Relaxed structures: SrTiO3

In SrTiO3, every Ti atom was replaced by Zr or Nb. Each began in the structure of SrTiO3, and the atoms and the lattice relaxed within its symmetry.

SrNbO3 (Pm-3m), held on the lattice of SrTiO3, relaxed in PBEsol (GPAW):
{"group": "Pm-3m", "cell": {"a": 3.899}, "sites": [["Nb", "1b", 0.5, 0.5, 0.5], ["O", "3c", 0, 0.5, 0.5], ["Sr", "1a", 0, 0, 0]]}
